Relaxed structures: Al4P2AsSb

One point defect at a time was put into Al4P2AsSb: P vacancy (site 2 of 2); As-on-P antisite (site 2 of 2); Al interstitial. The perfect cell has 32 atoms. Its lattice was held, and the atoms relaxed.

Al4P2AsSb (P1), relaxed in PBE (VASP):
32
Lattice="5.5131 -2.0291 6.9194 6.7377 6.0872 0.0007 -1.2245 8.1163 6.9187" pbc="T T T"
Al 3.181 2.029 1.869
P 5.546 6.087 2.202
Al 6.109 4.058 3.451
Al 6.109 8.116 3.451
As 1.83 2.029 3.901
As 8.567 4.058 3.902
As 1.83 6.088 3.901
Al 2.549 4.058 5.097
Al 9.287 6.087 5.097
Al 2.549 8.116 5.097
P 4.885 0 5.579
P 4.885 4.058 5.579
P 4.885 8.116 5.579
Al 5.324 2.029 6.885
Al 12.062 4.058 6.886
Al 5.324 6.087 6.885
Al 5.324 10.145 6.885
Sb 7.943 2.029 7.344
Sb 7.943 6.087 7.344
Sb 1.205 8.116 7.343
Sb 7.943 10.145 7.344
Al 8.694 4.058 8.789
Al 1.956 6.087 8.788
Al 8.694 8.116 8.789
P 4.321 2.029 9.121
P 4.321 6.087 9.121
P 4.321 10.145 9.121
Al 4.884 4.058 10.37
Al 4.884 8.116 10.37
As 7.343 8.117 10.82
Al 8.062 10.145 12.016
P 10.398 10.145 12.498

A neutral P vacancy (site 2 of 2) in Al4P2AsSb (P1), 32-atom cell, spin-polarized, relaxed in PBE (VASP):
31
Lattice="5.5131 -2.0291 6.9194 6.7377 6.0872 0.0007 -1.2245 8.1163 6.9187" pbc="T T T"
Al 3.116 2.024 1.864
P 5.465 6.072 2.186
Al 6.095 4.062 3.424
Al 5.866 8.164 3.419
As 1.685 2.073 3.855
As 8.548 4.034 3.893
As 1.827 6.092 3.904
Al 9.236 6.103 5.029
Al 2.505 4.049 5.121
Al 2.532 8.178 5.108
P 4.862 -0.005 5.483
P 4.871 4.105 5.528
P 4.86 8.103 5.645
Al 5.049 2.037 6.84
Al 12.001 4.11 6.895
Al 5.39 6.086 6.894
Al 5.429 10.084 6.96
Sb 7.736 1.975 7.319
Sb 1.152 8.087 7.338
Sb 8.043 6.157 7.37
Sb 8.112 9.929 7.482
Al 8.621 4.004 8.709
Al 1.931 6.039 8.771
Al 9.519 7.904 8.808
P 4.309 6.14 9.106
P 4.285 10.151 9.112
Al 4.991 8.157 10.342
As 7.537 8.105 10.63
Al 4.931 4.443 10.652
Al 7.987 10.086 12.018
P 10.347 10.126 12.6

A neutral As-on-P antisite (site 2 of 2) in Al4P2AsSb (P1), 32-atom cell, relaxed in PBE (VASP):
32
Lattice="5.5131 -2.0291 6.9194 6.7377 6.0872 0.0007 -1.2245 8.1163 6.9187" pbc="T T T"
Al 3.181 2.028 1.867
P 5.546 6.075 2.202
Al 6.108 4.053 3.439
Al 6.123 8.063 3.489
As 1.842 2.018 3.907
As 8.564 4.059 3.9
As 1.845 6.096 3.91
Al 2.546 4.054 5.094
Al 9.292 6.081 5.101
Al 2.56 8.121 5.102
P 4.889 -0.012 5.567
P 4.884 4.062 5.557
P 4.889 8.11 5.599
Al 5.352 2.028 6.823
Al 12.067 4.063 6.895
Al 5.316 6.075 6.887
Al 5.322 10.154 6.884
Sb 7.957 2.031 7.339
Sb 7.929 6.074 7.335
Sb 1.209 8.115 7.344
Sb 7.933 10.159 7.336
Al 8.694 4.059 8.79
Al 1.957 6.088 8.792
Al 8.62 8.115 8.78
As 4.321 2.029 9.12
P 4.321 6.099 9.12
P 4.32 10.145 9.116
Al 4.902 4.112 10.405
Al 4.876 8.12 10.365
As 7.324 8.119 10.837
Al 8.07 10.151 12.012
P 10.399 10.16 12.51

A neutral Al interstitial in Al4P2AsSb (P1), 32-atom cell, relaxed in PBE (VASP):
33
Lattice="5.5131 -2.0291 6.9194 6.7377 6.0872 0.0007 -1.2245 8.1163 6.9187" pbc="T T T"
Al 0.7 2.036 1.323
Al 3.369 2.022 1.856
P 5.561 6.104 2.218
Al 6.128 4.098 3.468
Al 6.001 8.115 3.615
As 1.827 2.033 3.867
As 8.578 4.053 3.914
As 1.798 6.111 3.888
Al 2.543 4.094 5.055
Al 9.314 6.078 5.085
Al 2.53 8.129 5.081
P 4.871 4.14 5.529
P 4.914 0.007 5.579
P 4.822 8.109 5.691
Al 5.245 2.138 6.81
Al 11.955 3.959 6.811
Al 5.307 6.083 6.916
Al 5.325 10.14 6.898
Sb 7.956 2.073 7.323
Sb 7.943 6.088 7.316
Sb 1.18 8.066 7.333
Sb 7.957 10.138 7.312
Al 8.71 4.094 8.815
Al 1.967 6.048 8.812
Al 8.714 8.109 8.77
P 4.337 2.017 9.129
P 4.319 6.082 9.137
P 4.449 10.156 9.164
Al 4.857 4.049 10.36
Al 4.889 8.091 10.384
As 7.339 8.1 10.789
Al 8.061 10.108 11.974
P 10.381 10.065 12.457
